MnCo3Ru2 (Amm2)

This crystal was built from MnFe5 (Amm2) by replacing Fe by Ru, then replacing 60% of the Ru by Co in an ordered pattern.

VASP relaxed the cell in PBEsol, with PBE PAW potentials (Mn_pv, Co, Ru_pv), a 500 eV cutoff, Gaussian smearing of 0.1 eV. A copy was also relaxed with the machine-learned potential SevenNet-l3i5.

Computing times, on virtual CPUs of a shared Intel Xeon server
Method | k-points | One run
PBEsol (VASP) | 13×9×13 | 77 s on 6 CPUs
r2SCAN (VASP) | 13×9×13 | 4.4 min on 6 CPUs
MS-PBEl (VASP) | 13×9×13 | 5.2 min on 6 CPUs
SevenNet-l3i5 | n/a | under 1 s on 1 CPU
One run is the wall time to compute the 6-atom cell from scratch, at fixed geometry with those k-points, plus any analysis of its bands, orbitals and charges, which differs between methods.

The properties listed below are for a state with no moment on Co or Mn. The formation energy's elemental references include antiferromagnetic fcc Mn. The density of states is a broadened average over interpolated bands, and can be 20% or more from the value at the Fermi level itself.

data_MnCo3Ru2
_symmetry_space_group_name_H-M 'Amm2'
_symmetry_Int_Tables_number 38
_cell_length_a 3.992
_cell_length_b 2.547
_cell_length_c 13.183
_cell_angle_alpha 90
_cell_angle_beta 90
_cell_angle_gamma 90
loop_
_atom_site_label
_atom_site_fract_x
_atom_site_fract_y
_atom_site_fract_z
Mn1 0 0 0.0023
Co1 0 0 0.6624
Co2 0 0 0.3362
Ru1 0.5 0 0.8939
Co3 0.5 0 0.5575
Ru2 0.5 0 0.2206

At 0 K, SevenNet-l3i5 finds no imaginary vibration in a supercell of 48 atoms. In PBEsol it is unstable against its elements.

Property | PBEsol | SevenNet-l3i5
Formation energy (eV/atom) | 0.053 | 0.118
Volume per atom (Å³) | 11.17 | 11.85
Bulk modulus (GPa) | n/a | 177
Density of states within 0.4 eV of E_F (states/eV per atom) | 1.28 | n/a

It has no band gap in PBEsol, and the states at the Fermi level are mainly Co d and Ru d.